Relaxed structures: Ni2CuSn

Shear strain was applied to Ni2CuSn between [110] and [001]. The strain is the decrease of the right angle between them, in hundredths of a radian. Only the atoms relaxed in the strained cells.

Ni2CuSn (Fm-3m), unstable to distortion according to a learned potential, relaxed in r2SCAN+rVV10:
{"group": "Fm-3m", "cell": {"a": 5.893}, "sites": [["Cu", "4a", 0, 0, 0], ["Ni", "8c", 0.25, 0.25, 0.25], ["Sn", "4b", 0, 0, 0.5]]}

Ni2CuSn (Fm-3m), +1.5% shear strain between [110] and [001], relaxed in r2SCAN:
{"group": "C2/m", "cell": {"a": 7.194, "b": 4.183, "c": 4.183, "beta": 124.69}, "sites": [["Cu", "2a", 0, 0, 0], ["Ni", "4i", 0.2499, 0.5, 0.2481], ["Sn", "2d", 0, 0.5, 0.5]]}

Ni2CuSn (Fm-3m), +1.5% shear strain between [110] and [001], relaxed in PBEsol:
{"group": "C2/m", "cell": {"a": 7.17, "b": 4.169, "c": 4.169, "beta": 124.69}, "sites": [["Cu", "2a", 0, 0, 0], ["Ni", "4i", 0.2499, 0.5, 0.2481], ["Sn", "2d", 0, 0.5, 0.5]]}

Ni2CuSn (Fm-3m), +1.5% shear strain between [110] and [001], relaxed in r2SCAN+rVV10:
{"group": "C2/m", "cell": {"a": 7.167, "b": 4.167, "c": 4.167, "beta": 124.69}, "sites": [["Cu", "2a", 0, 0, 0], ["Ni", "4i", 0.2499, 0.5, 0.2481], ["Sn", "2d", 0, 0.5, 0.5]]}

Ni2CuSn (Fm-3m), +1.5% shear strain between [110] and [001], relaxed in HSE06:
{"group": "C2/m", "cell": {"a": 7.206, "b": 4.19, "c": 4.19, "beta": 124.69}, "sites": [["Cu", "2a", 0, 0, 0], ["Ni", "4i", 0.25, 0.5, 0.2487], ["Sn", "2d", 0, 0.5, 0.5]]}

Ni2CuSn (Fm-3m), +1.5% shear strain between [110] and [001], relaxed in HSEsol:
{"group": "C2/m", "cell": {"a": 7.125, "b": 4.143, "c": 4.143, "beta": 124.69}, "sites": [["Cu", "2a", 0, 0, 0], ["Ni", "4i", 0.25, 0.5, 0.2487], ["Sn", "2d", 0, 0.5, 0.5]]}

Ni2CuSn (Fm-3m), +3% shear strain between [110] and [001], relaxed in r2SCAN:
{"group": "C2/m", "cell": {"a": 7.143, "b": 4.183, "c": 4.184, "beta": 124.11}, "sites": [["Cu", "2a", 0, 0, 0], ["Ni", "4i", 0.2497, 0.5, 0.246], ["Sn", "2d", 0, 0.5, 0.5]]}

Ni2CuSn (Fm-3m), +3% shear strain between [110] and [001], relaxed in PBEsol:
{"group": "C2/m", "cell": {"a": 7.119, "b": 4.169, "c": 4.169, "beta": 124.11}, "sites": [["Cu", "2a", 0, 0, 0], ["Ni", "4i", 0.2497, 0.5, 0.246], ["Sn", "2d", 0, 0.5, 0.5]]}

Ni2CuSn (Fm-3m), +3% shear strain between [110] and [001], relaxed in r2SCAN+rVV10:
{"group": "C2/m", "cell": {"a": 7.116, "b": 4.167, "c": 4.168, "beta": 124.11}, "sites": [["Cu", "2a", 0, 0, 0], ["Ni", "4i", 0.2497, 0.5, 0.2461], ["Sn", "2d", 0, 0.5, 0.5]]}

Ni2CuSn (Fm-3m), +3% shear strain between [110] and [001], relaxed in HSE06:
{"group": "C2/m", "cell": {"a": 7.154, "b": 4.19, "c": 4.19, "beta": 124.11}, "sites": [["Cu", "2a", 0, 0, 0], ["Ni", "4i", 0.2498, 0.5, 0.2473], ["Sn", "2d", 0, 0.5, 0.5]]}

Ni2CuSn (Fm-3m), +3% shear strain between [110] and [001], relaxed in HSEsol:
{"group": "C2/m", "cell": {"a": 7.075, "b": 4.143, "c": 4.144, "beta": 124.11}, "sites": [["Cu", "2a", 0, 0, 0], ["Ni", "4i", 0.2498, 0.5, 0.2472], ["Sn", "2d", 0, 0.5, 0.5]]}

Ni2CuSn (Fm-3m), +4.5% shear strain between [110] and [001], relaxed in r2SCAN:
{"group": "C2/m", "cell": {"a": 7.092, "b": 4.183, "c": 4.184, "beta": 123.54}, "sites": [["Cu", "2a", 0, 0, 0], ["Ni", "4i", 0.2493, 0.5, 0.2439], ["Sn", "2d", 0, 0.5, 0.5]]}

Ni2CuSn (Fm-3m), +4.5% shear strain between [110] and [001], relaxed in PBEsol:
{"group": "C2/m", "cell": {"a": 7.068, "b": 4.169, "c": 4.17, "beta": 123.54}, "sites": [["Cu", "2a", 0, 0, 0], ["Ni", "4i", 0.2493, 0.5, 0.2438], ["Sn", "2d", 0, 0.5, 0.5]]}

Ni2CuSn (Fm-3m), +4.5% shear strain between [110] and [001], relaxed in r2SCAN+rVV10:
{"group": "C2/m", "cell": {"a": 7.065, "b": 4.167, "c": 4.168, "beta": 123.54}, "sites": [["Cu", "2a", 0, 0, 0], ["Ni", "4i", 0.2494, 0.5, 0.244], ["Sn", "2d", 0, 0.5, 0.5]]}

Ni2CuSn (Fm-3m), +4.5% shear strain between [110] and [001], relaxed in HSE06:
{"group": "C2/m", "cell": {"a": 7.103, "b": 4.19, "c": 4.191, "beta": 123.54}, "sites": [["Cu", "2a", 0, 0, 0], ["Ni", "4i", 0.2497, 0.5, 0.2458], ["Sn", "2d", 0, 0.5, 0.5]]}

Ni2CuSn (Fm-3m), +4.5% shear strain between [110] and [001], relaxed in HSEsol:
{"group": "C2/m", "cell": {"a": 7.024, "b": 4.143, "c": 4.144, "beta": 123.54}, "sites": [["Cu", "2a", 0, 0, 0], ["Ni", "4i", 0.2496, 0.5, 0.2456], ["Sn", "2d", 0, 0.5, 0.5]]}
